Computed properties of KTaAs2 (I-42d)

KTaAs2 was derived from KTaN2 (I-42d) by replacing N by As.

The geometry is from r2SCAN (our DFT code, 500 eV cutoff) under symmetry constraints. Single-point runs followed with G0W0@PBEsol (VASP). Values from PBEsol (our DFT code) follow a separate relaxation.

Computing times, on virtual CPUs of a shared AMD EPYC server
Method | k-points | One run
r2SCAN (our DFT code) | 6×6×6 | 92 s on 1 CPU
PBEsol (our DFT code) | 6×6×6 | 66 s on 1 CPU
LAK (VASP) | 6×6×6 | not given
HSE06 (VASP) | 3×3×3 | not given
HISS (our DFT code) | 3×3×3 | 82 s on 1 CPU
G0W0@PBEsol (VASP) | 3×3×3 | not given
evGW0@r2SCAN (VASP) | 2×2×2 | not given
One run is the wall time to compute the 8-atom cell from scratch, at fixed geometry with those k-points, plus any analysis of its bands, orbitals and charges, which differs between methods.

The G0W0@PBEsol gap is rough, as its basis and k-mesh aren't fully converged.

Property | r2SCAN | G0W0@PBEsol | PBEsol
Band gap (eV) | 0.84 | 1.17 | 0.63
Formation energy (eV/atom) | −0.326 | n/a | −0.090
Volume per atom (Å³) | 33.69 | n/a | 33.26
Harmonic-mean electron mass (m_e) | 0.748 | n/a | 0.692
Harmonic-mean hole mass (m_e) | 0.61 | n/a | 0.53
Highest TO phonon at Γ (cm⁻¹) | 300 | n/a | 296

In r2SCAN the gap is indirect; the valence edge is mainly As p; the conduction edge is mainly Ta d. The self-consistent evGW0@r2SCAN in the program VASP gives a band gap of 1.19 eV.

At 0 K, r2SCAN finds a vibration that is very soft or unstable, though vdW-DF2 in the program VASP finds no imaginary vibration at the zone centre.

The crystal is tetragonal (I-42d). Its primitive cell in fractional coordinates:
a, b, c = 7.315, 7.315, 7.315 Å; α, β, γ = 121.64°, 121.64°, 87.18°
As 0.5175 0.625 0.3925
As 0.375 0.7675 0.8925
As 0.2325 0.125 0.6075
As 0.875 0.4825 0.1075
K 0.75 0.25 0.5
K 0 0 0
Ta 0.25 0.75 0.5
Ta 0.5 0.5 0

K has 4 As at 3.38 Å; Ta has 4 As at 2.44 Å.